Relaxed structures: GaBP2

One point defect at a time was put into GaBP2: B-on-Ga antisite; B interstitial. The perfect cell has 36 atoms. Its lattice was held, and the atoms relaxed.

A neutral B-on-Ga antisite in GaBP2 (P3m1), 36-atom cell, relaxed in PBEsol (Quantum ESPRESSO):
{"group": "R3m", "cell": {"a": 10.461, "c": 17.722}, "sites": [["B", "3a", 0, 0, 0.1632], ["B", "9b", 0.1088, 0.2176, 0.0062], ["B", "9b", 0.1106, 0.2212, 0.6682], ["B", "9b", 0.1107, 0.2214, 0.3301], ["Ga", "3a", 0, 0, 0.5012], ["Ga", "3a", 0, 0, 0.8371], ["Ga", "18c", 0.0003, 0.3323, 0.1685], ["P", "3a", 0, 0, 0.2856], ["P", "3a", 0, 0, 0.6333], ["P", "3a", 0, 0, 0.9691], ["P", "9b", 0.1, 0.1999, 0.1202], ["P", "9b", 0.1103, 0.2206, 0.4428], ["P", "9b", 0.1105, 0.221, 0.7796], ["P", "18c", 0.0024, 0.3346, 0.6347]]}

A neutral B interstitial in GaBP2 (P3m1), 36-atom cell, relaxed in PBEsol (Quantum ESPRESSO):
37
Lattice="5.2303 -3.0197 5.9073 0 -6.0394 -5.9073 5.2303 3.0197 -5.9073" pbc="T T T"
Ga 5.224 -3.055 -8.804
P 5.188 -3.247 -6.496
B 6.974 -2.684 -5.968
B 5.184 -5.139 -5.89
B 8.763 -5.139 -5.89
B 3.525 -2.045 -5.885
B 5.199 1.141 -5.891
B 1.743 -5.019 -5.84
B 6.974 -1.151 -5.662
P 6.974 -2.102 -4.014
P 5.222 -5.047 -3.912
P 8.725 -5.047 -3.912
P 3.489 -1.982 -3.928
P 5.231 0.996 -3.934
P 1.743 -5.028 -3.849
Ga 3.493 -6.075 -2.896
Ga 6.974 -6.039 -2.907
Ga 1.743 -2.982 -2.916
Ga 5.187 -3.02 -2.915
Ga 8.761 -3.02 -2.915
Ga 3.479 0.025 -2.904
Ga 6.974 -0.017 -2.943
P 3.529 -6.267 -0.588
P 6.974 -6.049 -0.57
P 5.194 -3.038 -0.591
P 8.754 -3.038 -0.591
P 1.743 -2.578 -0.611
P 6.974 -0.083 -0.593
P 3.496 0.029 -0.561
B 5.192 -5.064 0.022
B 6.974 -2.066 0
B 3.518 -1.879 0.016
P 5.228 -5.002 1.979
P 3.486 -2.024 1.973
P 6.974 -2.005 1.974
Ga 5.238 -2.995 3.003
P 5.221 -2.99 5.347
